Relaxed structures from a DFT study of C on N's site in GaN (P63mc)

They can include metastable forms and reference structures, such as a clean host or a free molecule. Learned potentials proposed many of the starting structures, and made any amorphous part.

A periodic cell (CGa36N35, charge -1), relaxed in r2SCAN:
72
Lattice="9.5516 0 0 4.7758 8.2719 0 0 0 10.3689" pbc="T T T"
Ga 3.179 1.836 0.007
Ga 6.383 1.834 0.006
Ga 9.557 1.842 0.021
Ga 4.782 4.6 0.01
Ga 7.976 4.591 0.007
Ga 11.138 4.594 0.008
Ga 6.371 7.371 0.007
Ga 9.555 7.356 0.006
Ga 12.738 7.37 0.006
N 3.202 1.832 1.955
N 6.351 1.833 1.955
C 9.551 1.835 1.953
N 4.778 4.596 1.96
N 7.96 4.611 1.956
N 11.148 4.613 1.956
N 6.382 7.343 1.956
N 12.721 7.342 1.955
N 9.552 7.353 1.957
Ga 1.572 0.933 2.587
Ga 4.776 0.919 2.592
Ga 7.98 0.931 2.586
Ga 9.554 3.65 2.585
Ga 3.177 3.671 2.578
Ga 6.379 3.672 2.579
Ga 4.776 6.446 2.579
Ga 7.96 6.433 2.591
Ga 11.143 6.434 2.592
N 4.783 0.921 4.549
N 3.193 3.682 4.539
N 6.375 3.682 4.539
N 4.783 6.438 4.539
N 7.969 6.44 4.548
N 11.149 6.44 4.549
N 1.616 0.915 4.564
N 7.95 0.915 4.564
N 9.559 3.7 4.563
Ga 9.558 1.843 5.147
Ga 3.193 1.844 5.184
Ga 6.372 1.843 5.183
Ga 4.784 4.601 5.178
Ga 7.966 4.602 5.183
Ga 11.153 4.602 5.183
Ga 6.376 7.356 5.183
Ga 9.559 7.358 5.189
Ga 12.742 7.356 5.184
N 3.192 1.843 7.136
N 6.362 1.843 7.136
N 9.552 1.838 7.111
N 4.777 4.596 7.136
N 7.954 4.599 7.136
N 11.153 4.598 7.136
N 6.368 7.345 7.136
N 12.737 7.345 7.136
N 9.553 7.352 7.143
Ga 1.591 0.92 7.756
Ga 4.777 0.92 7.784
Ga 7.962 0.92 7.756
Ga 3.186 3.677 7.784
Ga 6.368 3.677 7.782
Ga 9.553 3.675 7.757
Ga 4.777 6.433 7.783
Ga 7.959 6.433 7.785
Ga 11.146 6.432 7.784
N 1.605 0.92 9.693
N 4.78 0.923 9.733
N 7.959 0.919 9.693
N 3.189 3.681 9.735
N 6.373 3.679 9.735
N 9.558 3.688 9.694
N 4.78 6.439 9.735
N 7.962 6.436 9.733
N 11.149 6.437 9.733

A periodic cell (CGa36N35, charge +1, atomic moments summing to 1.6 μB), relaxed in r2SCAN:
72
Lattice="9.5516 0 0 4.7758 8.2719 0 0 0 10.3689" pbc="T T T"
Ga 7.972 4.593 0.002
N 3.19 1.839 1.947
N 6.359 1.845 1.949
C 9.552 1.858 1.945
N 6.377 7.336 1.947
N 4.767 4.595 1.951
N 7.947 4.616 1.952
N 11.139 4.602 1.952
N 9.555 7.356 1.95
N 12.733 7.35 1.951
Ga 1.608 0.888 2.585
Ga 4.774 0.909 2.6
Ga 7.928 0.906 2.618
Ga 3.175 3.679 2.591
Ga 6.363 3.688 2.591
Ga 9.524 3.694 2.62
Ga 4.778 6.432 2.588
Ga 7.965 6.436 2.597
Ga 11.133 6.433 2.601
N 1.599 0.923 4.544
N 4.781 0.927 4.544
N 3.186 3.686 4.542
N 6.373 3.688 4.544
N 4.78 6.438 4.539
N 7.968 6.446 4.546
N 11.149 6.446 4.548
N 7.956 0.924 4.562
N 9.552 3.706 4.573
Ga 3.192 1.853 5.181
Ga 6.367 1.857 5.192
Ga 9.559 1.855 5.176
Ga 4.779 4.601 5.187
Ga 7.957 4.611 5.197
Ga 11.153 4.607 5.193
Ga 6.37 7.351 5.182
Ga 9.557 7.362 5.193
Ga 12.746 7.35 5.19
N 3.189 1.842 7.13
N 6.367 1.843 7.141
N 9.556 1.837 7.129
N 4.776 4.596 7.138
N 7.956 4.598 7.147
N 11.147 4.598 7.144
N 6.37 7.346 7.13
N 12.738 7.349 7.138
N 9.555 7.354 7.141
Ga 1.601 0.912 7.75
Ga 4.778 0.919 7.774
Ga 7.962 0.917 7.757
Ga 3.186 3.677 7.777
Ga 6.366 3.68 7.782
Ga 9.552 3.674 7.761
Ga 4.779 6.432 7.776
Ga 7.964 6.435 7.777
Ga 11.144 6.434 7.778
N 1.621 0.906 9.697
N 4.789 0.922 9.727
N 7.965 0.916 9.713
N 3.191 3.677 9.731
N 6.377 3.68 9.735
N 9.561 3.675 9.72
N 4.785 6.436 9.73
N 7.974 6.431 9.728
N 11.152 6.433 9.731
Ga 9.581 1.815 10.334
Ga 3.194 1.838 10.358
Ga 6.381 1.842 10.361
Ga 4.783 4.596 10.367
Ga 11.149 4.592 10.366
Ga 6.382 7.348 10.363
Ga 9.561 7.354 10.364
Ga 12.744 7.352 10.363

A periodic cell (CGa36N35, atomic moments summing to 0.8 μB), relaxed in r2SCAN:
72
Lattice="9.5516 0 0 4.7758 8.2719 0 0 0 10.3689" pbc="T T T"
Ga 4.78 4.598 -0.001
C 9.57 1.855 1.927
N 7.942 4.62 1.948
N 6.379 7.322 1.949
N 3.178 1.83 1.95
N 6.374 1.84 1.952
N 4.764 4.585 1.952
N 11.138 4.6 1.95
N 9.557 7.356 1.951
N 12.739 7.35 1.953
Ga 1.576 0.872 2.605
Ga 4.773 0.911 2.597
Ga 7.95 0.903 2.638
Ga 3.17 3.671 2.591
Ga 6.366 3.685 2.59
Ga 9.514 3.687 2.601
Ga 4.78 6.423 2.589
Ga 7.964 6.434 2.595
Ga 11.137 6.433 2.596
N 4.784 0.924 4.542
N 3.186 3.679 4.542
N 6.371 3.681 4.542
N 4.781 6.435 4.542
N 7.968 6.44 4.546
N 11.15 6.441 4.543
N 1.607 0.911 4.561
N 7.957 0.917 4.573
N 9.553 3.697 4.561
Ga 3.191 1.843 5.186
Ga 6.368 1.849 5.193
Ga 9.565 1.85 5.176
Ga 4.778 4.597 5.184
Ga 7.96 4.604 5.189
Ga 11.15 4.602 5.187
Ga 6.374 7.35 5.19
Ga 12.744 7.348 5.194
Ga 9.558 7.357 5.187
N 3.192 1.841 7.133
N 6.368 1.843 7.139
N 9.556 1.841 7.127
N 4.777 4.595 7.138
N 7.956 4.6 7.135
N 11.151 4.601 7.134
N 6.369 7.347 7.136
N 9.556 7.356 7.137
N 12.74 7.35 7.14
Ga 1.597 0.918 7.76
Ga 4.779 0.922 7.778
Ga 7.965 0.922 7.764
Ga 3.185 3.677 7.777
Ga 6.37 3.68 7.78
Ga 9.553 3.683 7.76
Ga 4.78 6.433 7.78
Ga 7.963 6.435 7.776
Ga 11.147 6.435 7.779
N 1.614 0.914 9.697
N 4.788 0.925 9.732
N 7.964 0.922 9.71
N 3.189 3.68 9.731
N 6.375 3.683 9.732
N 9.559 3.7 9.697
N 4.784 6.437 9.733
N 7.971 6.442 9.725
N 11.154 6.443 9.731
Ga 9.574 1.853 10.347
Ga 3.186 1.838 10.359
Ga 6.383 1.844 10.362
Ga 7.971 4.603 10.365
Ga 11.144 4.6 10.362
Ga 6.378 7.36 10.365
Ga 9.559 7.358 10.366
Ga 12.747 7.364 10.365

A periodic cell (CGa70N69, charge -1), relaxed in r2SCAN:
140
Lattice="9.5516 5.5146 -5.1844 3.1839 11.0292 5.1844 11.1435 -2.7573 5.1844" pbc="T T T"
N 7.936 4.572 -3.232
N 11.163 4.575 -3.233
C 9.549 7.352 -3.232
Ga 6.359 3.669 -2.594
Ga 9.55 3.692 -2.603
Ga 7.976 6.444 -2.599
Ga 11.123 6.446 -2.6
N 1.602 0.914 -0.675
N 6.36 3.669 -0.639
N 9.55 3.677 -0.645
N 12.74 3.671 -0.645
N 15.919 3.674 -0.644
N 7.941 6.422 -0.619
N 11.161 6.423 -0.619
N 14.336 6.431 -0.637
N 9.551 9.211 -0.619
N 12.735 9.19 -0.64
N 11.146 11.956 -0.637
Ga 3.173 1.831 0.006
Ga 6.365 1.835 0
Ga 9.549 1.841 -0.012
Ga 12.737 1.838 -0.009
Ga 4.769 4.591 0.001
Ga 7.953 4.593 -0.005
Ga 11.146 4.594 -0.006
Ga 14.328 4.593 -0.002
Ga 17.52 4.589 0.004
Ga 6.363 7.348 -0.005
Ga 12.737 7.349 -0.003
Ga 9.551 7.353 -0.031
Ga 15.927 7.35 -0.001
Ga 7.96 10.113 -0.006
Ga 11.141 10.113 -0.003
Ga 14.326 10.109 -0.007
Ga 12.737 12.876 -0.001
N 4.783 -0.923 1.949
N 9.55 1.839 1.938
N 12.738 1.84 1.94
N 14.315 4.595 1.95
N 9.551 7.353 1.942
N 14.328 10.111 1.947
N 17.508 10.118 1.946
N 15.924 12.862 1.946
N 3.214 1.831 1.955
N 6.378 1.836 1.952
N 15.91 1.834 1.951
N 1.601 4.626 1.955
N 4.774 4.595 1.954
N 7.957 4.592 1.953
N 11.14 4.591 1.951
N 17.479 4.588 1.952
N 6.363 7.354 1.953
N 12.738 7.355 1.954
N 15.92 7.353 1.951
N 19.095 7.381 1.951
N 7.953 10.111 1.951
N 11.146 10.113 1.954
N 9.544 12.859 1.95
N 12.735 12.869 1.951
Ga 4.784 0.917 2.593
Ga 7.966 0.917 2.59
Ga 11.144 0.921 2.577
Ga 14.322 0.917 2.592
Ga 3.171 3.67 2.585
Ga 6.366 3.675 2.589
Ga 9.549 3.674 2.587
Ga 12.73 3.674 2.591
Ga 15.908 3.674 2.591
Ga 4.773 6.434 2.589
Ga 7.961 6.435 2.58
Ga 11.14 6.433 2.579
Ga 14.329 6.433 2.586
Ga 17.523 6.426 2.581
Ga 20.695 6.412 2.584
Ga 6.364 9.192 2.588
Ga 9.549 9.189 2.579
Ga 12.736 9.192 2.585
Ga 15.921 9.19 2.583
Ga 19.102 9.198 2.586
Ga 7.954 11.946 2.591
Ga 11.143 11.952 2.586
Ga 14.327 11.951 2.583
Ga 17.514 11.951 2.584
Ga 15.924 14.702 2.586
N 9.54 -1.845 4.508
N 7.965 0.916 4.542
N 11.145 0.93 4.508
N 14.322 0.915 4.544
N 6.369 3.675 4.543
N 9.552 3.676 4.54
N 12.735 3.677 4.542
N 15.91 3.672 4.546
N 4.776 6.434 4.544
N 7.961 6.434 4.538
N 11.144 6.433 4.536
N 14.328 6.432 4.538
N 17.512 6.431 4.54
N 3.185 9.196 4.542
N 6.369 9.19 4.54
N 9.552 9.191 4.536
N 12.735 9.19 4.537
N 15.92 9.19 4.535
N 19.102 9.196 4.54
N 7.96 11.946 4.543
N 11.142 11.949 4.538
N 14.328 11.948 4.535
N 17.512 11.948 4.535
N 20.693 11.948 4.54
Ga 11.142 -0.919 5.207
Ga 9.564 1.832 5.186
Ga 12.724 1.833 5.191
Ga 7.962 4.595 5.178
Ga 11.143 4.595 5.18
Ga 14.323 4.595 5.184
Ga 15.921 7.35 5.173
Ga 6.369 7.355 5.178
Ga 9.553 7.354 5.174
Ga 12.736 7.351 5.173
Ga 4.777 10.124 5.187
Ga 7.959 10.11 5.18
Ga 11.142 10.111 5.173
Ga 14.327 10.11 5.172
Ga 17.512 10.112 5.176
Ga 20.693 10.112 5.183
Ga 19.102 12.867 5.183
Ga 22.286 12.879 5.188
N 11.143 4.605 7.134
N 14.33 4.606 7.137
N 9.554 7.355 7.129
N 12.736 7.351 7.122
N 15.919 7.352 7.123
N 11.142 10.112 7.122
N 14.327 10.111 7.118
N 17.513 10.113 7.125
Ga 12.737 3.687 7.777
Ga 11.146 6.439 7.774
Ga 14.328 6.441 7.775
Ga 9.556 9.191 7.774
Ga 12.734 9.191 7.761
Ga 15.92 9.192 7.762

A periodic cell (CGa70N69, charge +1, atomic moments summing to 1.6 μB), relaxed in r2SCAN:
140
Lattice="9.5516 5.5146 -5.1844 3.1839 11.0292 5.1844 11.1435 -2.7573 5.1844" pbc="T T T"
N 7.954 4.597 -3.227
N 11.156 4.573 -3.241
C 9.546 7.372 -3.233
Ga 6.356 3.673 -2.587
Ga 9.553 3.674 -2.594
Ga 7.921 6.433 -2.564
Ga 11.176 6.403 -2.614
N 1.618 0.903 -0.677
N 11.138 6.433 -0.652
N 6.363 3.676 -0.638
N 9.548 3.675 -0.642
N 12.733 3.678 -0.645
N 15.921 3.677 -0.637
N 7.943 6.427 -0.62
N 14.324 6.434 -0.64
N 9.546 9.208 -0.617
N 12.73 9.194 -0.641
N 11.144 11.952 -0.635
Ga 3.192 1.834 -0.014
Ga 6.371 1.836 0.001
Ga 9.551 1.833 -0.006
Ga 12.734 1.837 -0.01
Ga 4.771 4.595 0.001
Ga 7.956 4.585 0.006
Ga 11.139 4.59 -0.007
Ga 14.325 4.596 -0.004
Ga 17.514 4.596 -0.001
Ga 6.354 7.36 0.006
Ga 9.545 7.36 -0.004
Ga 12.734 7.359 -0.006
Ga 15.919 7.355 -0.001
Ga 7.951 10.12 0.008
Ga 11.144 10.117 0.008
Ga 14.328 10.11 -0.001
Ga 12.74 12.868 0
N 4.781 -0.92 1.95
N 3.202 1.837 1.944
N 9.552 1.84 1.95
N 12.734 1.842 1.947
N 11.139 4.601 1.946
N 14.317 4.6 1.948
N 9.548 7.355 1.947
N 12.726 7.354 1.946
N 17.504 10.116 1.948
N 15.918 12.861 1.947
N 6.371 1.842 1.953
N 15.917 1.84 1.952
N 1.587 4.605 1.956
N 4.769 4.595 1.953
N 7.956 4.595 1.954
N 17.488 4.596 1.954
N 6.363 7.353 1.954
N 15.912 7.354 1.951
N 19.086 7.378 1.951
N 7.955 10.114 1.956
N 11.142 10.113 1.957
N 14.322 10.109 1.951
N 9.554 12.869 1.953
N 12.733 12.869 1.952
Ga 4.791 0.912 2.594
Ga 7.962 0.921 2.593
Ga 11.145 0.916 2.575
Ga 14.323 0.919 2.589
Ga 3.175 3.676 2.593
Ga 6.363 3.679 2.595
Ga 9.55 3.678 2.589
Ga 12.728 3.678 2.59
Ga 15.896 3.674 2.597
Ga 4.773 6.433 2.594
Ga 7.957 6.436 2.589
Ga 11.137 6.438 2.593
Ga 14.319 6.437 2.588
Ga 17.503 6.442 2.59
Ga 20.666 6.461 2.619
Ga 6.366 9.191 2.591
Ga 9.549 9.194 2.591
Ga 12.732 9.192 2.592
Ga 15.915 9.194 2.588
Ga 19.095 9.212 2.593
Ga 11.145 11.949 2.596
Ga 14.326 11.946 2.588
Ga 7.958 11.95 2.592
Ga 17.512 11.951 2.586
Ga 15.936 14.691 2.587
N 9.555 -1.839 4.536
N 7.962 0.917 4.547
N 11.145 0.917 4.535
N 14.324 0.918 4.543
N 6.367 3.676 4.545
N 9.555 3.675 4.542
N 12.731 3.674 4.543
N 15.914 3.676 4.546
N 4.776 6.432 4.545
N 7.965 6.431 4.54
N 11.143 6.433 4.544
N 14.32 6.43 4.539
N 17.512 6.435 4.541
N 3.184 9.193 4.546
N 6.376 9.183 4.542
N 9.555 9.188 4.543
N 12.733 9.187 4.544
N 15.919 9.189 4.541
N 19.103 9.194 4.543
N 7.967 11.946 4.544
N 11.144 11.947 4.548
N 14.327 11.946 4.542
N 17.511 11.952 4.539
N 20.698 11.95 4.55
Ga 11.18 -0.944 5.151
Ga 9.553 1.838 5.184
Ga 12.734 1.836 5.187
Ga 7.96 4.595 5.182
Ga 11.142 4.598 5.186
Ga 14.321 4.596 5.183
Ga 6.373 7.346 5.18
Ga 15.913 7.349 5.171
Ga 9.552 7.353 5.185
Ga 12.733 7.351 5.183
Ga 4.788 10.102 5.17
Ga 7.965 10.107 5.18
Ga 11.143 10.108 5.182
Ga 14.325 10.107 5.173
Ga 17.511 10.114 5.172
Ga 20.693 10.109 5.185
Ga 19.101 12.866 5.182
Ga 22.289 12.868 5.185
N 11.141 4.602 7.138
N 14.324 4.593 7.136
N 15.918 7.343 7.122
N 9.553 7.355 7.138
N 12.736 7.351 7.137
N 11.146 10.112 7.138
N 14.333 10.106 7.13
N 17.517 10.115 7.124
Ga 15.932 9.181 7.748
Ga 12.729 3.688 7.784
Ga 11.142 6.439 7.781
Ga 14.328 6.433 7.776
Ga 9.555 9.19 7.778
Ga 12.738 9.19 7.762

A periodic cell (CGa70N69, atomic moments summing to 0.8 μB), relaxed in r2SCAN:
140
Lattice="9.5516 5.5146 -5.1844 3.1839 11.0292 5.1844 11.1435 -2.7573 5.1844" pbc="T T T"
C 9.571 7.366 -3.253
N 7.961 4.595 -3.226
N 11.165 4.552 -3.238
Ga 6.363 3.673 -2.585
Ga 9.56 3.67 -2.596
Ga 11.132 6.38 -2.589
Ga 7.948 6.424 -2.544
N 1.607 0.909 -0.679
N 6.366 3.674 -0.634
N 9.552 3.673 -0.643
N 12.74 3.673 -0.643
N 15.928 3.679 -0.633
N 7.946 6.423 -0.609
N 11.149 6.418 -0.63
N 14.328 6.431 -0.636
N 9.542 9.201 -0.628
N 12.728 9.186 -0.64
N 11.144 11.948 -0.636
Ga 3.174 1.832 -0.006
Ga 6.365 1.834 0.003
Ga 9.547 1.834 -0.011
Ga 12.74 1.836 -0.012
Ga 4.769 4.591 0.004
Ga 7.961 4.583 0.011
Ga 11.147 4.587 0.003
Ga 14.328 4.593 0
Ga 17.528 4.596 0.001
Ga 12.731 7.347 -0.001
Ga 6.359 7.359 0.009
Ga 9.556 7.354 -0.01
Ga 15.921 7.351 0
Ga 7.955 10.117 0.001
Ga 11.137 10.108 -0.001
Ga 14.322 10.106 -0.001
Ga 12.736 12.868 0
N 9.545 1.838 1.938
N 12.741 1.841 1.937
N 9.549 7.351 1.948
N 19.075 7.395 1.946
N 17.502 10.12 1.947
N 15.923 12.855 1.947
N 4.783 -0.925 1.953
N 3.178 1.826 1.951
N 6.362 1.835 1.956
N 15.921 1.838 1.955
N 1.576 4.599 1.953
N 4.762 4.588 1.958
N 7.955 4.589 1.959
N 11.143 4.589 1.954
N 14.327 4.594 1.953
N 17.512 4.594 1.959
N 6.36 7.352 1.958
N 12.732 7.351 1.952
N 15.913 7.351 1.953
N 7.954 10.114 1.953
N 11.14 10.108 1.953
N 14.322 10.107 1.951
N 9.551 12.868 1.953
N 12.731 12.862 1.952
Ga 4.771 0.91 2.596
Ga 7.96 0.92 2.592
Ga 11.144 0.928 2.571
Ga 14.323 0.918 2.591
Ga 3.161 3.665 2.591
Ga 6.36 3.674 2.595
Ga 9.551 3.671 2.592
Ga 12.734 3.672 2.594
Ga 15.914 3.674 2.599
Ga 4.77 6.429 2.595
Ga 7.958 6.432 2.586
Ga 11.139 6.431 2.586
Ga 14.322 6.434 2.591
Ga 17.511 6.442 2.588
Ga 20.642 6.45 2.595
Ga 6.363 9.193 2.592
Ga 9.546 9.189 2.587
Ga 12.731 9.188 2.59
Ga 15.918 9.192 2.586
Ga 19.095 9.215 2.589
Ga 11.141 11.944 2.592
Ga 14.327 11.946 2.586
Ga 7.954 11.95 2.594
Ga 17.516 11.952 2.585
Ga 15.935 14.687 2.589
N 9.559 -1.836 4.528
N 7.962 0.918 4.546
N 11.143 0.937 4.506
N 14.324 0.917 4.544
N 6.365 3.675 4.547
N 9.551 3.679 4.543
N 12.736 3.676 4.547
N 4.774 6.43 4.547
N 7.962 6.433 4.539
N 11.142 6.433 4.541
N 14.324 6.43 4.542
N 17.511 6.434 4.542
N 3.186 9.191 4.546
N 6.371 9.187 4.542
N 9.55 9.189 4.541
N 12.732 9.188 4.542
N 15.92 9.191 4.539
N 19.104 9.196 4.542
N 7.959 11.948 4.546
N 11.138 11.945 4.542
N 14.328 11.947 4.539
N 17.518 11.951 4.537
N 15.917 3.674 4.551
N 20.703 11.952 4.552
Ga 11.17 -0.903 5.168
Ga 9.559 1.84 5.178
Ga 12.725 1.834 5.18
Ga 7.959 4.597 5.18
Ga 11.142 4.596 5.183
Ga 14.323 4.595 5.187
Ga 6.369 7.351 5.18
Ga 9.552 7.353 5.182
Ga 12.733 7.351 5.18
Ga 15.915 7.35 5.173
Ga 4.782 10.116 5.178
Ga 7.96 10.108 5.183
Ga 11.14 10.108 5.18
Ga 14.325 10.108 5.172
Ga 17.513 10.115 5.172
Ga 20.695 10.111 5.184
Ga 19.106 12.868 5.185
Ga 22.297 12.88 5.185
N 11.142 4.607 7.137
N 14.322 4.594 7.141
N 15.917 7.349 7.122
N 9.558 7.357 7.137
N 12.739 7.355 7.133
N 11.146 10.112 7.133
N 14.333 10.114 7.122
N 17.515 10.115 7.122
Ga 12.726 3.679 7.781
Ga 11.149 6.442 7.781
Ga 14.329 6.436 7.776
Ga 9.56 9.193 7.781
Ga 12.742 9.196 7.765
Ga 15.926 9.189 7.755

A periodic cell (CGa36N35, charge +1, net moment 2 μB), relaxed in HSE06:
72
Lattice="9.5516 0 0 4.7758 8.2719 0 0 0 10.3689" pbc="T T T"
Ga 7.966 4.592 0.005
Ga 11.152 4.592 0
N 3.19 1.845 1.939
N 6.362 1.855 1.944
C 9.563 1.897 1.945
N 6.375 7.33 1.941
N 12.741 7.356 1.95
N 4.764 4.595 1.956
N 7.941 4.622 1.958
N 11.138 4.603 1.957
N 9.555 7.359 1.956
Ga 1.666 0.853 2.58
Ga 4.775 0.911 2.601
Ga 7.867 0.88 2.632
Ga 3.175 3.685 2.598
Ga 6.359 3.697 2.599
Ga 9.514 3.753 2.647
Ga 4.779 6.428 2.594
Ga 7.966 6.438 2.601
Ga 11.133 6.438 2.605
N 1.588 0.927 4.522
N 4.779 0.929 4.543
N 3.184 3.688 4.545
N 6.371 3.69 4.548
N 4.779 6.439 4.542
N 7.963 6.449 4.549
N 11.149 6.449 4.55
N 7.959 0.929 4.551
N 9.549 3.712 4.58
Ga 3.191 1.857 5.178
Ga 6.361 1.861 5.194
Ga 9.555 1.862 5.178
Ga 4.777 4.602 5.191
Ga 7.951 4.616 5.207
Ga 11.152 4.612 5.199
Ga 12.745 7.349 5.191
Ga 6.365 7.35 5.183
Ga 9.555 7.363 5.195
N 3.191 1.839 7.126
N 6.37 1.841 7.141
N 9.558 1.834 7.128
N 4.777 4.593 7.14
N 11.146 4.597 7.149
N 6.371 7.343 7.129
N 12.738 7.348 7.137
N 9.556 7.352 7.142
N 7.958 4.595 7.155
Ga 1.607 0.908 7.741
Ga 4.78 0.916 7.772
Ga 7.961 0.914 7.75
Ga 3.187 3.677 7.776
Ga 6.366 3.679 7.782
Ga 9.554 3.673 7.761
Ga 4.779 6.429 7.775
Ga 7.967 6.434 7.779
Ga 11.144 6.433 7.782
N 1.632 0.895 9.694
N 4.794 0.919 9.727
N 7.968 0.911 9.717
N 3.19 3.676 9.731
N 6.376 3.679 9.736
N 9.562 3.661 9.741
N 4.785 6.432 9.73
N 7.978 6.425 9.732
N 11.152 6.429 9.737
Ga 3.202 1.839 10.344
Ga 9.591 1.79 10.258
Ga 6.38 1.843 10.351
Ga 4.78 4.593 10.368
Ga 6.384 7.335 10.352
Ga 12.744 7.345 10.356
Ga 9.562 7.353 10.365

A periodic cell (CGa36N35, charge -1), relaxed in HSE06:
72
Lattice="9.5516 0 0 4.7758 8.2719 0 0 0 10.3689" pbc="T T T"
Ga 3.182 1.836 0.005
Ga 6.381 1.836 0.005
Ga 9.557 1.843 0.021
Ga 4.783 4.601 0.007
Ga 7.975 4.596 0.005
Ga 11.14 4.596 0.004
Ga 6.376 7.368 0.006
Ga 9.558 7.357 0.002
Ga 12.74 7.368 0.005
N 3.206 1.835 1.954
N 6.347 1.834 1.954
C 9.551 1.837 1.957
N 4.778 4.596 1.957
N 7.955 4.614 1.954
N 11.152 4.614 1.953
N 6.383 7.338 1.954
N 12.722 7.337 1.954
N 9.553 7.352 1.954
Ga 1.575 0.931 2.588
Ga 4.776 0.919 2.59
Ga 7.978 0.929 2.587
Ga 3.179 3.673 2.583
Ga 6.378 3.672 2.583
Ga 9.554 3.655 2.587
Ga 4.777 6.445 2.583
Ga 7.96 6.433 2.59
Ga 11.144 6.433 2.59
N 4.782 0.921 4.548
N 3.19 3.681 4.544
N 6.373 3.68 4.544
N 4.781 6.438 4.544
N 7.966 6.438 4.548
N 11.148 6.438 4.548
N 1.614 0.915 4.569
N 7.949 0.914 4.569
N 9.558 3.698 4.569
Ga 3.191 1.841 5.182
Ga 6.372 1.841 5.182
Ga 9.557 1.842 5.154
Ga 4.781 4.6 5.177
Ga 7.966 4.601 5.181
Ga 11.149 4.601 5.182
Ga 6.375 7.357 5.181
Ga 9.556 7.356 5.182
Ga 12.739 7.356 5.182
N 3.19 1.842 7.136
N 6.363 1.842 7.136
N 9.552 1.838 7.12
N 4.777 4.596 7.137
N 7.955 4.598 7.135
N 11.151 4.598 7.136
N 6.368 7.346 7.135
N 12.737 7.346 7.136
N 9.552 7.353 7.138
Ga 1.592 0.92 7.763
Ga 4.777 0.921 7.78
Ga 7.961 0.92 7.763
Ga 3.185 3.677 7.781
Ga 6.369 3.676 7.781
Ga 9.553 3.675 7.763
Ga 4.777 6.435 7.781
Ga 7.959 6.433 7.78
Ga 11.145 6.433 7.78
N 1.609 0.918 9.698
N 4.782 0.923 9.729
N 7.954 0.917 9.698
N 3.191 3.681 9.733
N 6.374 3.681 9.733
N 9.558 3.693 9.697
N 4.782 6.439 9.733
N 7.967 6.439 9.728
N 11.15 6.439 9.729

A periodic cell (CGa36N35, net moment 1 μB), relaxed in HSE06:
72
Lattice="9.5516 0 0 4.7758 8.2719 0 0 0 10.3689" pbc="T T T"
N 3.175 1.83 1.95
C 9.581 1.866 1.919
N 7.939 4.622 1.948
N 11.138 4.601 1.949
N 6.378 7.32 1.948
N 6.38 1.84 1.95
N 4.765 4.584 1.951
N 12.741 7.349 1.951
N 9.557 7.357 1.952
Ga 1.584 0.862 2.611
Ga 4.773 0.912 2.596
Ga 7.937 0.89 2.643
Ga 3.17 3.672 2.59
Ga 6.367 3.686 2.59
Ga 9.513 3.702 2.604
Ga 4.782 6.421 2.589
Ga 7.965 6.436 2.595
Ga 11.139 6.433 2.595
N 4.785 0.924 4.542
N 3.186 3.679 4.542
N 6.373 3.682 4.543
N 4.783 6.434 4.543
N 7.97 6.441 4.547
N 11.152 6.442 4.543
N 1.608 0.911 4.564
N 7.959 0.917 4.572
N 9.553 3.698 4.563
Ga 3.193 1.843 5.183
Ga 6.368 1.85 5.191
Ga 9.565 1.85 5.174
Ga 4.778 4.596 5.183
Ga 7.96 4.606 5.189
Ga 11.15 4.604 5.184
Ga 6.375 7.348 5.191
Ga 12.745 7.346 5.193
Ga 9.559 7.358 5.187
N 3.192 1.841 7.132
N 6.368 1.843 7.138
N 9.556 1.842 7.126
N 4.777 4.595 7.137
N 7.954 4.601 7.136
N 11.152 4.602 7.132
N 6.37 7.346 7.136
N 12.741 7.349 7.139
N 9.556 7.356 7.139
Ga 1.598 0.917 7.756
Ga 4.779 0.922 7.778
Ga 7.965 0.922 7.76
Ga 3.185 3.677 7.776
Ga 6.369 3.68 7.779
Ga 9.554 3.685 7.756
Ga 4.78 6.432 7.78
Ga 7.963 6.436 7.778
Ga 11.148 6.435 7.778
N 1.614 0.915 9.695
N 4.787 0.927 9.733
N 7.964 0.922 9.706
N 3.188 3.68 9.73
N 6.375 3.684 9.732
N 9.558 3.702 9.693
N 4.784 6.437 9.733
N 7.971 6.442 9.727
N 11.154 6.444 9.732
Ga 9.571 1.853 10.329
Ga 3.184 1.838 10.357
Ga 6.385 1.843 10.357
Ga 4.779 4.598 10.367
Ga 7.972 4.603 10.363
Ga 11.143 4.6 10.359
Ga 6.378 7.361 10.362
Ga 9.56 7.359 10.365
Ga 12.747 7.366 10.36
